Relaxed structures: Ti2CdC

In Ti2CdC, every Ti atom was replaced by Nb or Ta. Each began in the structure of Ti2CdC, and the atoms and the lattice relaxed within its symmetry.

Ti2CdC (P63/mmc), relaxed in SG4 (VASP):
{"group": "P6_3/mmc", "cell": {"a": 3.063, "c": 14.368}, "sites": [["C", "2a", 0, 0, 0], ["Cd", "2c", "1/3", "2/3", 0.25], ["Ti", "4f", "1/3", "2/3", 0.5782]]}

Ti2CdC (P63/mmc), relaxed in rev-vdW-DF2 (Quantum ESPRESSO):
{"group": "P6_3/mmc", "cell": {"a": 3.083, "c": 14.364}, "sites": [["C", "2a", 0, 0, 0], ["Cd", "2c", "1/3", "2/3", 0.25], ["Ti", "4f", "1/3", "2/3", 0.5785]]}

Ti2CdC (P63/mmc), relaxed in rSCAN (VASP):
{"group": "P6_3/mmc", "cell": {"a": 3.09, "c": 14.447}, "sites": [["C", "2a", 0, 0, 0], ["Cd", "2c", "1/3", "2/3", 0.25], ["Ti", "4f", "1/3", "2/3", 0.5784]]}

Ti2CdC (P63/mmc), relaxed in HSE06 (our DFT code):
{"group": "P6_3/mmc", "cell": {"a": 3.072, "c": 14.516}, "sites": [["C", "2a", 0, 0, 0], ["Cd", "2c", "1/3", "2/3", 0.25], ["Ti", "4f", "1/3", "2/3", 0.5772]]}

Nb2CdC (P63/mmc), relaxed in PBEsol (our DFT code):
{"group": "P6_3/mmc", "cell": {"a": 3.139, "c": 14.452}, "sites": [["C", "2a", 0, 0, 0], ["Cd", "2c", "1/3", "2/3", 0.25], ["Nb", "4f", "1/3", "2/3", 0.5815]]}

Nb2CdC (P63/mmc), relaxed in rSCAN (VASP):
{"group": "P6_3/mmc", "cell": {"a": 3.155, "c": 14.613}, "sites": [["C", "2a", 0, 0, 0], ["Cd", "2c", "1/3", "2/3", 0.25], ["Nb", "4f", "1/3", "2/3", 0.581]]}

Nb2CdC (P63/mmc), relaxed in HSE06 (our DFT code):
{"group": "P6_3/mmc", "cell": {"a": 3.143, "c": 14.625}, "sites": [["C", "2a", 0, 0, 0], ["Cd", "2c", "1/3", "2/3", 0.25], ["Nb", "4f", "1/3", "2/3", 0.5804]]}

Ta2CdC (P63/mmc), relaxed in PBEsol (our DFT code):
{"group": "P6_3/mmc", "cell": {"a": 3.114, "c": 14.47}, "sites": [["C", "2a", 0, 0, 0], ["Cd", "2c", "1/3", "2/3", 0.25], ["Ta", "4f", "1/3", "2/3", 0.5824]]}

Ta2CdC (P63/mmc), relaxed in SG4 (VASP):
{"group": "P6_3/mmc", "cell": {"a": 3.114, "c": 14.519}, "sites": [["C", "2a", 0, 0, 0], ["Cd", "2c", "1/3", "2/3", 0.25], ["Ta", "4f", "1/3", "2/3", 0.5822]]}

Ta2CdC (P63/mmc), relaxed in rev-vdW-DF2 (Quantum ESPRESSO):
{"group": "P6_3/mmc", "cell": {"a": 3.129, "c": 14.538}, "sites": [["C", "2a", 0, 0, 0], ["Cd", "2c", "1/3", "2/3", 0.25], ["Ta", "4f", "1/3", "2/3", 0.5825]]}

Ta2CdC (P63/mmc), relaxed in rSCAN (VASP):
{"group": "P6_3/mmc", "cell": {"a": 3.126, "c": 14.642}, "sites": [["C", "2a", 0, 0, 0], ["Cd", "2c", "1/3", "2/3", 0.25], ["Ta", "4f", "1/3", "2/3", 0.582]]}

Ta2CdC (P63/mmc), relaxed in HSE06 (our DFT code):
{"group": "P6_3/mmc", "cell": {"a": 3.12, "c": 14.663}, "sites": [["C", "2a", 0, 0, 0], ["Cd", "2c", "1/3", "2/3", 0.25], ["Ta", "4f", "1/3", "2/3", 0.5817]]}
